Crystal record: Ga2BAlN3As (Pm)

This crystal was built from Ga3AlN3As (Pm; itself made from GaN by substitution) by replacing 33.3% of the Ga by B in an ordered pattern.

Method
Our DFT code relaxed the cell in r2SCAN, with our DFT code's soft PAW datasets, plane waves to 500 eV, Gaussian smearing of 0.1 eV. A copy was also relaxed with the hybrid HSE06 (our DFT code) and PBEsol (our DFT code).

Computing times, on virtual CPUs of a shared AMD EPYC server
Method | k-points | One run
r2SCAN (our DFT code) | 7×12×7 | 1.8 min on 1 CPU
PBEsol (our DFT code) | 7×12×7 | 72 s on 1 CPU
r2SCAN-L (VASP) | 7×12×7 | not given
SCAN (VASP) | 7×12×7 | not given
HSE06 (our DFT code) | 7×11×7 | 80 s on 6 CPUs
One run is the wall time to compute the 8-atom cell from scratch, at fixed geometry with those k-points, plus any analysis of its bands, orbitals and charges, which differs between methods.

Structure
The crystal is monoclinic (Pm). Its primitive cell in POSCAR format:
Ga2BAlN3As
1.0
5.2481 0 0.06
0 3.2336 0
0.0649 0 5.5911
N Al B Ga As
3 1 1 2 1
Direct
0.8244 0.5 0.3514
0.8847 0 0.8177
0.4066 0.5 0.6426
0.5261 0 0.7851
0.5228 0.5 0.3813
0.9346 0 0.1711
0.0182 0.5 0.6558
0.3825 0 0.1951

Properties
Property | Method and value
Band gap (eV) | r2SCAN gives 0.50, HSE06 gives 1.05, PBEsol gives 0.12
Formation energy (eV/atom) | r2SCAN gives −0.635, HSE06 gives −0.567, PBEsol gives −0.572
Volume per atom (Å³) | r2SCAN gives 11.86, HSE06 gives 11.82, PBEsol gives 11.83
Bulk modulus (GPa) | HSE06 gives 175, PBEsol gives 165
Harmonic-mean electron mass (m_e) | r2SCAN gives 0.228, HSE06 gives 0.239
Harmonic-mean hole mass (m_e) | r2SCAN gives 0.35, HSE06 gives 0.35

In r2SCAN the gap is direct; the valence edge is mainly As p, B p and N p; the conduction edge is mainly Ga s and N s. The machine-learned potential MACE-MPA-0 disagrees on the bulk modulus, giving 120 GPa.

Stability
At 0 K, r2SCAN finds no imaginary vibration at the zone centre.